Relaxed structures: CaLaTi2O6

Hydrostatic pressure was applied to CaLaTi2O6. The atoms and the lattice relaxed at each pressure.

CaLaTi2O6 (Fm-3m), unstable to distortion according to a learned potential, relaxed in PBE+U+SOC (our DFT code):
{"group": "Fm-3m", "cell": {"a": 7.859}, "sites": [["Ca", "4b", 0, 0, 0.5], ["La", "4a", 0, 0, 0], ["O", "24d", 0, 0.25, 0.25], ["Ti", "8c", 0.25, 0.25, 0.25]]}

CaLaTi2O6 (Fm-3m), at 1.5 GPa, relaxed in PBE (GPAW):
{"group": "Fm-3m", "cell": {"a": 7.829}, "sites": [["Ca", "4b", 0, 0, 0.5], ["La", "4a", 0, 0, 0], ["O", "24d", 0, 0.25, 0.25], ["Ti", "8c", 0.25, 0.25, 0.25]]}

CaLaTi2O6 (Fm-3m), at 1.5 GPa, relaxed in PBE+U+SOC (our DFT code):
{"group": "Fm-3m", "cell": {"a": 7.837}, "sites": [["Ca", "4b", 0, 0, 0.5], ["La", "4a", 0, 0, 0], ["O", "24d", 0, 0.25, 0.25], ["Ti", "8c", 0.25, 0.25, 0.25]]}

CaLaTi2O6 (Fm-3m), at 1.5 GPa, relaxed in r2SCAN (our DFT code):
{"group": "Fm-3m", "cell": {"a": 7.771}, "sites": [["Ca", "4b", 0, 0, 0.5], ["La", "4a", 0, 0, 0], ["O", "24d", 0, 0.25, 0.25], ["Ti", "8c", 0.25, 0.25, 0.25]]}

CaLaTi2O6 (Fm-3m), at 3 GPa, relaxed in PBE (GPAW):
{"group": "Fm-3m", "cell": {"a": 7.808}, "sites": [["Ca", "4b", 0, 0, 0.5], ["La", "4a", 0, 0, 0], ["O", "24d", 0, 0.25, 0.25], ["Ti", "8c", 0.25, 0.25, 0.25]]}

CaLaTi2O6 (Fm-3m), at 3 GPa, relaxed in PBE+U+SOC (our DFT code):
{"group": "Fm-3m", "cell": {"a": 7.816}, "sites": [["Ca", "4b", 0, 0, 0.5], ["La", "4a", 0, 0, 0], ["O", "24d", 0, 0.25, 0.25], ["Ti", "8c", 0.25, 0.25, 0.25]]}

CaLaTi2O6 (Fm-3m), at 3 GPa, relaxed in r2SCAN (our DFT code):
{"group": "Fm-3m", "cell": {"a": 7.753}, "sites": [["Ca", "4b", 0, 0, 0.5], ["La", "4a", 0, 0, 0], ["O", "24d", 0, 0.25, 0.25], ["Ti", "8c", 0.25, 0.25, 0.25]]}

CaLaTi2O6 (Fm-3m), at 4.5 GPa, relaxed in PBE (GPAW):
{"group": "Fm-3m", "cell": {"a": 7.789}, "sites": [["Ca", "4b", 0, 0, 0.5], ["La", "4a", 0, 0, 0], ["O", "24d", 0, 0.25, 0.25], ["Ti", "8c", 0.25, 0.25, 0.25]]}

CaLaTi2O6 (Fm-3m), at 4.5 GPa, relaxed in PBE+U+SOC (our DFT code):
{"group": "Fm-3m", "cell": {"a": 7.796}, "sites": [["Ca", "4b", 0, 0, 0.5], ["La", "4a", 0, 0, 0], ["O", "24d", 0, 0.25, 0.25], ["Ti", "8c", 0.25, 0.25, 0.25]]}

CaLaTi2O6 (Fm-3m), at 4.5 GPa, relaxed in r2SCAN (our DFT code):
{"group": "Fm-3m", "cell": {"a": 7.735}, "sites": [["Ca", "4b", 0, 0, 0.5], ["La", "4a", 0, 0, 0], ["O", "24d", 0, 0.25, 0.25], ["Ti", "8c", 0.25, 0.25, 0.25]]}

CaLaTi2O6 (Fm-3m), at 6 GPa, relaxed in PBE (GPAW):
{"group": "Fm-3m", "cell": {"a": 7.769}, "sites": [["Ca", "4b", 0, 0, 0.5], ["La", "4a", 0, 0, 0], ["O", "24d", 0, 0.25, 0.25], ["Ti", "8c", 0.25, 0.25, 0.25]]}

CaLaTi2O6 (Fm-3m), at 6 GPa, relaxed in PBE+U+SOC (our DFT code):
{"group": "Fm-3m", "cell": {"a": 7.777}, "sites": [["Ca", "4b", 0, 0, 0.5], ["La", "4a", 0, 0, 0], ["O", "24d", 0, 0.25, 0.25], ["Ti", "8c", 0.25, 0.25, 0.25]]}

CaLaTi2O6 (Fm-3m), at 6 GPa, relaxed in r2SCAN (our DFT code):
{"group": "Fm-3m", "cell": {"a": 7.717}, "sites": [["Ca", "4b", 0, 0, 0.5], ["La", "4a", 0, 0, 0], ["O", "24d", 0, 0.25, 0.25], ["Ti", "8c", 0.25, 0.25, 0.25]]}
